Trigonal BaOsAsO6 from first principles

This crystal was built from BaRuBiO6 (P312) by replacing Bi by As, then replacing Ru by Os.

Method
Structure relaxed by r2SCAN in our DFT code. Also run on that structure: PBEsol+SOC (VASP). Relaxed separately: the hybrid HSE06 (our DFT code) and PBEsol (our DFT code).

Computing times, on virtual CPUs of a shared AMD EPYC server
Method | k-points | One run
r2SCAN (our DFT code) | 8×8×6 | 95 s on 1 CPU
PBEsol (our DFT code) | 8×8×6 | 58 s on 1 CPU
PBEsol+SOC (VASP) | 8×8×6 | not given
r2SCAN+rVV10 (our DFT code) | 8×8×6 | 81 s on 4 CPUs
HSE06 (our DFT code) | 3×3×3 | 61 s on 1 CPU
One run is the wall time to compute the 9-atom cell from scratch, at fixed geometry with those k-points, plus any analysis of its bands, orbitals and charges, which differs between methods. Semilocal runs correct the energies, forces and stresses of HSE06 (our DFT code) for a coarse k-mesh, and a single run's time leaves them out.

The HSE06 k-mesh is coarse, which can put its gap about 0.05 eV off. The density of states is a broadened average over interpolated bands, and can be 20% or more from the value at the Fermi level itself. Bulk BaOsAsO6 was computed with parallel spins. At its relaxed geometry under PBEsol, the lower of two antiparallel starts ends about 50 meV per magnetic atom lower, so the moment, gap and stability given are not the ground state's. That test may not hold for r2SCAN, which finds much larger moments.

Structure
Trigonal, P312 (No. 149), with a = 5.098 Å, c = 5.795 Å
O 6l (0.0164, 0.6283, 0.319)
Os 1f (2/3, 1/3, 1/2)
Ba 1a (0, 0, 0)
As 1d (1/3, 2/3, 1/2)

Properties
Property | r2SCAN | HSE06 | PBEsol | PBEsol+SOC
Band gap (eV) | 0.21 | 1.41 | 0.00 | 0.00
Formation energy (eV/atom) | −1.776 | −1.655 | n/a | n/a
Spin moment per atom (μB) | 0.33 | 0.33 | 0.16 | 0.22
Volume per atom (Å³) | 14.49 | 14.37 | n/a | n/a
Density of states at E_F (states/eV per atom) | n/a | n/a | 0.62 | 0.31
Highest phonon at Γ (cm⁻¹) | 731 | n/a | n/a | n/a

The r2SCAN gap is so narrow that the bands may be crossed or inverted. In VASP, PBEsol gives a spin moment per atom of 0.25 μB (while in our DFT code it gives 0.16 μB) and a density of states at E_F of 0.54 states/eV per atom (while in our DFT code it gives 0.62 states/eV per atom).

Stability
At 0 K, r2SCAN finds no imaginary vibration at the zone centre.